Trigonal CdHg2SeTe2 from first principles

This crystal was modelled from CdZn2SeTe2 (P3m1; itself made from ZnTe by substitution) by replacing Zn by Hg.

Structure relaxed by PBEsol in the program VASP. Also run on that structure: the hybrid B3LYP (VASP). Relaxed separately: the machine-learned potential PET-MAD-S 1.6 and r2SCAN (VASP).

Computing times, on virtual CPUs of a shared server
Method | k-points | One run
PBEsol (VASP) | 7×7×2 | 48 s on 1 CPU
r2SCAN (VASP) | 7×7×2 | 3.1 min on 2 CPUs
B3LYP (VASP) | 4×4×1 | 5.8 min on 1 CPU
PET-MAD-S 1.6 | n/a | under 1 s on 1 CPU
One run is the wall time to compute the 6-atom cell from scratch, at fixed geometry with those k-points, plus any analysis of its bands, orbitals and charges, which differs between methods.

Spin-orbit coupling is left out of the properties listed below, though the crystal holds Hg and Te.

The crystal is trigonal (P3m1). Its primitive cell in POSCAR format:
CdHg2SeTe2
1.0
4.5186 0 0
-2.2593 3.9132 0
0 0 11.0578
Hg Se Cd Te
2 1 1 2
Direct
0.3333 0.6667 0.8215
0 0 0.5116
0 0 0.7516
0.6667 0.3333 0.1671
0.6667 0.3333 0.4208
0.3333 0.6667 0.0774

Cd has 4 Te at 2.79 to 2.81 Å.

Property | PBEsol | B3LYP | PET-MAD-S 1.6 | r2SCAN
Band gap (eV) | 0.00 | 0.51 | n/a | 0.00
Formation energy (eV/atom) | −0.227 | n/a | −0.340 | n/a
Volume per atom (Å³) | 32.59 | n/a | 33.47 | 33.49
Bulk modulus (GPa) | 44 | n/a | 40 | 43
Shear modulus (GPa) | 14 | n/a | 11 | 13
Debye temperature from elasticity (K) | 145 | n/a | 128 | 144
Highest TO phonon at Γ (cm⁻¹) | 165 | n/a | 165 | 164

It has no band gap in PBEsol.

At 0 K, PBEsol finds no imaginary vibration at the zone centre.